Relaxed structures: Ga2TeSe

One point defect at a time was put into a sheet of Ga2TeSe: Se vacancy; Ga-on-Se antisite. The perfect cell has 36 atoms. Its lattice was held, and the atoms relaxed.

A neutral Se vacancy in a sheet of Ga2TeSe, 36-atom cell, relaxed in PBE (GPAW):
35
Lattice="11.9416 0 0 -5.9708 10.3417 0 0 0 17.8871" pbc="T T F"
Se 0 9.193 6.45
Se 3.915 2.311 6.511
Se 8.027 2.311 6.511
Se -1.969 5.682 6.511
Se 1.969 5.682 6.511
Se 5.971 5.745 6.486
Se -4.025 9.243 6.511
Se 4.025 9.243 6.511
Ga 3.977 0.002 7.557
Ga 7.965 0.002 7.557
Ga 0 0.209 7.61
Ga -1.809 3.343 7.61
Ga 1.809 3.343 7.61
Ga 5.971 3.44 7.57
Ga -3.974 6.898 7.57
Ga 0 6.891 7.557
Ga 3.974 6.898 7.57
Ga 5.971 3.443 10.047
Ga -3.976 6.897 10.047
Ga 0 6.917 10.03
Ga 3.976 6.897 10.047
Ga -1.971 10.33 10.03
Ga 1.971 10.33 10.03
Ga 0 0.073 10.12
Ga -1.927 3.411 10.12
Ga 1.927 3.411 10.12
Te 3.982 2.286 11.38
Te 7.959 2.286 11.38
Te 5.971 5.745 11.375
Te -1.981 5.753 11.38
Te 1.981 5.753 11.38
Te -3.969 9.197 11.38
Te 0 9.193 11.406
Te 3.969 9.197 11.38
Te 0 2.298 11.591

A neutral Ga-on-Se antisite in a sheet of Ga2TeSe, 36-atom cell, spin-polarized, relaxed in PBE (GPAW):
36
Lattice="11.9416 0 0 -5.9708 10.3417 0 0 0 17.8871" pbc="T T F"
Se 4.045 2.299 6.448
Se 7.896 2.299 6.448
Se -2.024 5.801 6.448
Se 2.024 5.801 6.448
Se -3.949 9.136 6.448
Se 3.949 9.136 6.448
Se 5.971 5.745 6.487
Se 0 9.193 6.5
Ga 0 2.298 7.008
Ga 2.124 3.525 7.521
Ga 9.817 3.525 7.521
Ga 5.971 10.187 7.521
Ga 3.971 0.005 7.586
Ga 7.97 0.005 7.586
Ga 5.971 3.454 7.603
Ga 0 6.884 7.586
Ga 3.986 6.891 7.603
Ga 7.956 6.891 7.603
Ga 2.049 3.481 10.027
Ga 9.893 3.481 10.027
Ga 5.971 10.274 10.027
Ga 3.966 0.008 10.063
Ga 7.976 0.008 10.063
Ga 5.971 3.45 10.08
Ga 0 6.878 10.063
Ga 3.983 6.893 10.08
Ga 7.959 6.893 10.08
Te 0 2.298 11.278
Te 3.988 2.292 11.422
Te 7.954 2.292 11.422
Te 5.971 5.745 11.426
Te -1.989 5.754 11.422
Te 1.989 5.754 11.422
Te -3.972 9.189 11.422
Te 0 9.193 11.371
Te 3.972 9.189 11.422
